La11Co4Ge6 (C2/m)

The starting structure is that of La11Ni4Ge6 (Cm), with Ni replaced by Co.

Method
VASP relaxed the atoms and the lattice in PBE, with PBE PAW potentials (Co, Ge_d, La), a 520 eV cutoff, Gaussian smearing of 0.1 eV and 6×6×2 k-points along the computed cell's own vectors. The spins are collinear and spin–orbit coupling is left out, so no moment has an orbital part. An atom's moment is the part within a sphere round it, so the atoms' moments needn't add up to the cell's. In a test, such moments on V to Ni lay typically 0.2 to 0.4 μB from measured ordered moments. In a test, a search of spin orders like the one below ended with antiparallel spins for three in four known antiferromagnets, and with parallel ones for seven in eight ferromagnets.

Computing times, on virtual CPUs of a shared server
Method | k-points | Work | Runs | Total CPU time
PBE (VASP) | 6×6×2 | 1 cell of 21 atoms, relaxed | 9 | 60 h
A total includes any relaxation, mostly from another method's geometry, and further runs for band edges, spin states, other properties or references, whose cells and meshes can differ.

The PBE formation energy is against the pure elements, each relaxed by the same method, and has no fitted corrections. In a test on known compounds, such values lay typically 0.05 eV per atom from measured enthalpies, and over 0.18 in one case of ten. It doesn't show whether the crystal is stable against other compounds.

Results
Property | Method and value
Net spin moment of the 21-atom cell | PBE gives 2.94 μB
Formation energy | PBE gives −0.593 eV/atom
Volume | PBE gives 26.37 Å³ per atom

In PBE the state given has parallel spins, and no gap or one of under 0.1 eV. Its spins started with sizes of 2.5 μB on Co. The crystal was first relaxed from a start with parallel spins, and two other patterns of signs were then tried at that geometry. The first state is the one given. The nearest other had antiparallel spins that don't cancel, with a net moment of 0.96 μB for this cell, and lay within 1 meV per atom of Co of it, above or below. So small a difference leaves the true order open. The relaxation kept the symmetry of the atoms and their starting spins. Any distortions of under 0.02 Å were then averaged out. The crystal started in the space group Cm and ended in C2/m.

Structure
The crystal is monoclinic (C2/m). Its 21-atom cell in JSON:
{"lattice_angstrom": [[0.0, -4.3376, 0.0], [-9.3623, 2.1688, -0.0672], [3.97, 0.0, -13.6094]], "species": ["Co", "Co", "Co", "Co", "Ge", "Ge", "Ge", "Ge", "Ge", "Ge", "La", "La", "La", "La", "La", "La", "La", "La", "La", "La", "La"], "fractional": [[0.245, 0.4899, 0.5415], [0.0554, 0.1108, 0.9784], [0.9457, 0.8914, 0.0216], [0.7561, 0.5122, 0.4585], [0.3722, 0.7445, 0.0468], [0.7413, 0.4825, 0.2698], [0.2598, 0.5196, 0.7302], [0.6288, 0.2576, 0.9532], [0.4858, 0.9716, 0.6509], [0.5153, 0.0305, 0.3491], [0.0926, 0.1852, 0.7872], [0.1448, 0.2895, 0.3527], [0.7853, 0.5705, 0.8995], [0.4517, 0.9034, 0.8737], [0.6589, 0.3177, 0.595], [0.5494, 0.0987, 0.1263], [0.0005, 0.0011, 0.5], [0.8563, 0.7126, 0.6474], [0.2158, 0.4316, 0.1005], [0.3422, 0.6844, 0.4051], [0.9085, 0.8169, 0.2128]]}

Spin moments in μB, in the same order of atoms:
PBE: 0.97 0.77 0.76 0.97 0.01 0.01 0.01 0.01 0.00 0.00 −0.03 −0.04 −0.02 −0.05 −0.04 −0.05 0.06 −0.04 −0.02 −0.04 −0.03